Relaxed structures: Si4CGe3

One point defect at a time was put into Si4CGe3: Si vacancy (site 1 of 4); Cu interstitial. The perfect cell has 32 atoms. Its lattice was held, and the atoms relaxed.

Si4CGe3 (Cm), relaxed in r2SCAN:
{"group": "Cm", "cell": {"a": 12.288, "b": 3.706, "c": 6.453, "beta": 100.0}, "sites": [["C", "2a", 0.0628, 0.5, 0.1923], ["Ge", "2a", 0.0637, 0, 0.6854], ["Ge", "2a", 0.3089, 0, 0.4202], ["Ge", "2a", 0.3159, 0.5, 0.9579], ["Si", "2a", 0.006, 0.5, 0.457], ["Si", "2a", 0.0121, 0, 0.0424], ["Si", "2a", 0.2211, 0.5, 0.2439], ["Si", "2a", 0.2596, 0, 0.751]]}

A neutral Si vacancy (site 1 of 4) in Si4CGe3 (Cm), 32-atom cell, relaxed in r2SCAN:
31
Lattice="-6.144 -5.5595 0.0016 -5.0252 1.8532 -6.3533 1.1187 -7.4127 -6.3549" pbc="T T T"
Si -7.719 -9.225 -11.111
Ge -6.716 -7.248 -10.244
Si -4.374 -3.598 -9.854
Si -4.376 -7.457 -9.841
Ge -3.924 -5.52 -8.404
Ge -3.833 -9.223 -8.28
Ge -3.977 -1.805 -8.33
Si -7.773 -7.417 -8.089
Si -7.851 -3.74 -8.022
Si -1.726 -5.928 -7.532
Ge -7.286 -9.295 -6.677
Ge -7.341 -5.576 -6.652
Ge -7.319 -1.909 -6.616
Ge -5.505 1.329 -6.299
Si -4.947 -9.112 -6.069
Si -5.024 -5.517 -6.133
Si -4.991 -2.006 -6.041
C -4.493 -7.276 -5.264
Si -2.554 -7.239 -5.271
C -4.558 -0.329 -5.15
C -4.559 -3.766 -5.135
C -4.448 -10.566 -4.96
Si -8.848 -5.617 -4.835
Si -2.656 -3.669 -4.82
Ge -1.722 -5.554 -3.764
Si -5.465 -7.383 -3.561
Ge -1.738 -1.838 -3.625
Ge -8.047 -3.769 -3.507
Si -5.555 -3.716 -3.416
Ge -5.16 -5.617 -2.016
Si -2.526 -1.639 -1.368

A neutral Si vacancy (site 1 of 4) in Si4CGe3 (Cm), 32-atom cell, relaxed in LDA (doubtful: it relaxed to a cell whose proportions differ from the given one's by over 8%):
31
Lattice="-6.0949 -5.5007 0.0043 -4.9823 1.8336 -6.286 1.1126 -7.3343 -6.2902" pbc="T T T"
Ge -4.365 -5.996 -12.469
Si -7.662 -9.123 -10.997
Ge -6.646 -7.157 -10.151
Si -4.33 -3.567 -9.755
Si -4.329 -7.376 -9.74
Ge -3.849 -5.466 -8.308
Ge -3.793 -9.127 -8.189
Ge -3.953 -1.783 -8.237
Si -7.708 -7.352 -8.016
Si -7.804 -3.697 -7.94
Si -1.662 -5.957 -7.427
Ge -7.221 -9.227 -6.622
Ge -7.272 -5.522 -6.581
Ge -7.263 -1.871 -6.551
Si -4.97 -5.453 -6.066
Si -4.909 -8.995 -6.001
Si -4.952 -1.989 -5.974
C -4.456 -7.189 -5.218
Si -2.531 -7.173 -5.246
C -4.525 -3.734 -5.087
C -4.525 -0.327 -5.099
C -4.413 -10.435 -4.91
Si -8.785 -5.56 -4.787
Si -2.637 -3.636 -4.782
Ge -1.706 -5.515 -3.728
Ge -1.727 -1.824 -3.577
Si -5.421 -7.303 -3.535
Ge -7.982 -3.723 -3.475
Si -5.51 -3.674 -3.389
Ge -5.153 -5.557 -1.969
Si -2.5 -1.546 -1.326

A neutral Cu interstitial in Si4CGe3 (Cm), 32-atom cell, relaxed in r2SCAN:
33
Lattice="-6.144 -5.5595 0.0016 -5.0252 1.8532 -6.3533 1.1187 -7.4127 -6.3549" pbc="T T T"
C -9.451 -9.846 -11.412
Si -7.632 -9.444 -11.199
Ge -6.802 -7.497 -10.135
Si -4.36 -7.5 -9.921
Si -4.302 -3.891 -9.846
Ge -3.839 -1.941 -8.469
Ge -3.901 -9.288 -8.415
Ge -3.94 -5.672 -8.311
Si -7.607 -7.429 -7.959
Si -1.565 -5.659 -7.967
Si -7.719 -3.742 -7.987
Si -5.198 -8.045 -6.697
Ge -7.319 -9.338 -6.639
Ge -1.074 -7.496 -6.627
Ge -7.223 -5.547 -6.633
Ge -7.239 -1.916 -6.648
Cu -5.116 -10.267 -6.206
Si -4.902 -1.909 -6.137
Si -4.897 1.593 -6.077
Si -4.908 -5.351 -6.047
C -4.494 -7.079 -5.159
C -4.462 -0.161 -5.23
C -4.463 -3.643 -5.123
Si -2.622 -7.414 -4.86
Si -8.725 -5.64 -4.839
Si -2.574 -3.734 -4.779
Ge -1.661 -5.628 -3.704
Ge -7.808 -3.802 -3.688
Ge -1.672 -1.893 -3.678
Si -5.44 -7.412 -3.494
Si -5.463 -3.771 -3.431
Ge -5.018 -5.638 -1.987
Si -2.703 -1.906 -1.599

A neutral Cu interstitial in Si4CGe3 (Cm), 32-atom cell, relaxed in LDA (doubtful: it relaxed to a cell whose proportions differ from the given one's by over 8%):
33
Lattice="-6.0949 -5.5007 0.0043 -4.9823 1.8336 -6.286 1.1126 -7.3343 -6.2902" pbc="T T T"
C -9.389 -9.732 -11.309
Si -7.588 -9.334 -11.091
Ge -6.737 -7.42 -10.022
Si -4.319 -7.443 -9.806
Si -4.267 -3.856 -9.751
Ge -3.82 -1.928 -8.376
Ge -3.867 -9.23 -8.295
Ge -3.911 -5.625 -8.211
Si -7.571 -7.364 -7.871
Si -1.545 -5.598 -7.883
Si -7.657 -3.707 -7.905
Si -5.163 -7.891 -6.658
Ge -1.067 -7.426 -6.551
Ge -7.156 -5.497 -6.554
Ge -7.172 -1.902 -6.562
Ge -7.224 -9.248 -6.543
Cu -5.009 -10.126 -6.178
Si -4.859 -1.889 -6.063
Si -4.857 -5.271 -5.97
Si -4.865 1.566 -6.009
C -4.432 -0.169 -5.173
C -4.454 -6.986 -5.101
C -4.424 -3.586 -5.071
Si -2.614 -7.338 -4.809
Si -8.669 -5.576 -4.788
Si -2.556 -3.689 -4.729
Ge -1.639 -5.57 -3.671
Ge -7.742 -3.755 -3.654
Ge -1.641 -1.866 -3.646
Si -5.388 -7.34 -3.468
Si -5.414 -3.741 -3.407
Ge -4.987 -5.589 -1.957
Si -2.674 -1.897 -1.589
